Relaxed structures: ZrTiSiGe

Films of ZrTiSiGe with (010) faces were cut to different thicknesses. Each has the bulk's composition, and bare surfaces. Indices refer to the conventional cell of the ordered crystal (P21/m). The in-plane lattice was held at the bulk's, and all atoms relaxed.

The (010) surface of ZrTiSiGe (P21/m), 3.7 Å film, relaxed in PBEsol (Quantum ESPRESSO):
8
Lattice="7.2909 0.0043 0 -1.8401 4.8643 0 0 0 14.8541" pbc="T T F"
Ge 0.514 2.6 6.232
Si 5.215 0.265 6.479
Zr 3.291 2.429 6.575
Ti -1.314 4.727 6.779
Ti 6.031 2.08 8.075
Zr 1.426 4.378 8.279
Si 1.343 1.678 8.375
Ge 4.203 4.207 8.622

The (010) surface of ZrTiSiGe (P21/m), 5.6 Å film, relaxed in PBEsol (Quantum ESPRESSO):
12
Lattice="7.2909 0.0043 0 -1.8401 4.8643 0 0 0 16.7081" pbc="T T F"
Ge 0.409 2.699 6.344
Si 5.192 0.327 6.387
Zr 3.253 2.365 6.575
Ti -1.298 4.841 6.742
Si 1.423 1.675 8.354
Ti 5.977 2.03 8.354
Ge 4.253 4.045 8.354
Zr 1.39 4.512 8.354
Ti -1.298 4.841 9.966
Zr 3.253 2.365 10.133
Si 5.192 0.327 10.321
Ge 0.409 2.699 10.365

The (010) surface of ZrTiSiGe (P21/m), 7.4 Å film, relaxed in PBEsol (Quantum ESPRESSO):
16
Lattice="7.2909 0.0043 0 -1.8401 4.8643 0 0 0 18.5622" pbc="T T F"
Ge 0.46 2.629 6.345
Si 5.273 0.245 6.415
Zr 3.304 2.326 6.582
Ti -1.247 4.774 6.714
Si 1.474 1.578 8.349
Ti 6.018 1.937 8.311
Zr 1.461 4.468 8.283
Ge 4.359 3.976 8.402
Si 5.084 0.365 10.213
Ge 0.358 2.831 10.16
Ti 0.539 0.006 10.252
Zr 3.256 2.339 10.279
Ti 5.965 2.033 11.848
Zr 1.414 4.481 11.98
Si 1.285 1.697 12.147
Ge 4.258 4.178 12.217
